Relaxed structures: BaAg2ZrTe4

In BaAg2ZrTe4, every Ba atom was replaced by Ca, Sr or Pb. Each began in the structure of BaAg2ZrTe4, and the atoms and the lattice relaxed within its symmetry.

PbAg2ZrTe4 (Cmm2), held on the lattice of BaAg2ZrTe4, relaxed in PBE:
{"group": "Cmm2", "cell": {"a": 8.818, "b": 10.614, "c": 6.083}, "sites": [["Ag", "4c", 0.25, 0.25, 0.9728], ["Pb", "2b", 0, 0.5, 0.1085], ["Te", "4d", 0.2328, 0.5, 0.7275], ["Te", "4e", 0, 0.2027, 0.258], ["Zr", "2a", 0, 0, 0.9748]]}
